ScHfN2 (P63/mmc)

ScHfN2 was built from ScHfN2 (P4/mmm) by relaxing it anew from a structure of space group P63/mmc.

Our DFT code relaxed the cell in r2SCAN, with our DFT code's soft PAW datasets, plane waves to 500 eV, Gaussian smearing of 0.1 eV. A copy was also relaxed with PBEsol (our DFT code).

Computing times, on virtual CPUs of a shared Intel Xeon server
Method | k-points | One run
r2SCAN (our DFT code) | 14×14×4 | 78 s on 1 CPU
PBEsol (our DFT code) | 14×14×4 | 60 s on 1 CPU
SCAN (GPAW) | 14×14×4 | not given
HSE06 (our DFT code) | 11×11×3 | 56 s on 4 CPUs
HSE12s+SOC (our DFT code) | 11×11×3 | 2.7 min on 16 CPUs
RPA@r2SCAN (VASP) | n/a | not given
One run is the wall time to compute the 8-atom cell from scratch, at fixed geometry with those k-points, plus any analysis of its bands, orbitals and charges, which differs between methods. The RPA's time for a cell covers about twenty starts of its program, on the primitive cell and several k-meshes, which count as one run.

The resistivity is only the part that phonons cause in a perfect, ordered crystal, by the Boltzmann equation with harmonic phonons and no thermal expansion. In tests, half of 74 compounds measured 1.1 to 2 times r2SCAN's value, or 1.2 to 2.1 times PBEsol's, in part from their defects. A quarter measured more, carbides often several times as much, and a few about a third less than was computed. Spin-orbit coupling is left out, and can matter with Hf: in tests with Ta, W, Re, Ir and Pt, leaving it out put the resistivity 4 to 36% low. The mean over directions is the inverse of the mean conductivity, and is near a polycrystal's value.

Property | Method and value
Formation energy (eV/atom) | r2SCAN gives −2.039, PBEsol gives −1.980
Volume per atom (Å³) | r2SCAN gives 11.56, PBEsol gives 11.34
Resistivity from phonons at 300 K (mean over directions), in μΩ cm | r2SCAN gives 19.9, PBEsol gives 15.8
Bulk modulus (GPa) | PBEsol gives 236

It has no band gap in r2SCAN, and the states at the Fermi level are mainly Sc d and Hf d. It has none in HSE06 or HSE12s+SOC either. GAM in the program VASP disagrees on the formation energy, giving −1.154 eV/atom.

At 0 K, r2SCAN finds no imaginary vibration in a supercell of 400 atoms. In r2SCAN another structure, of space group P4/mmm, lies 85 meV/atom lower. The RPA's numerical error is about 5 meV per atom in a crystal with a clear gap and 15 in one without, or at times three times that, so it doesn't resolve smaller differences. Between two structures, the frozen 4f shell of Hf can add up to 5 meV per atom for each 1% by which their volumes differ. In RPA@r2SCAN (VASP), at the r2SCAN geometry, this crystal's formation energy from the elements is −1.905 eV/atom, and another structure, of space group P4/mmm, lies 87 meV/atom lower.

The crystal is hexagonal (P63/mmc). Its primitive cell in JSON:
{"lattice_angstrom": [[3.1745, 0.0, 0.0], [-1.5872, 2.7492, 0.0], [0.0, 0.0, 10.5997]], "species": ["N", "N", "N", "N", "Sc", "Sc", "Hf", "Hf"], "fractional": [[0.3333, 0.6667, 0.6183], [0.6667, 0.3333, 0.3817], [0.6667, 0.3333, 0.1183], [0.3333, 0.6667, 0.8817], [0.3333, 0.6667, 0.25], [0.6667, 0.3333, 0.75], [0.0, 0.0, 0.0], [0.0, 0.0, 0.5]]}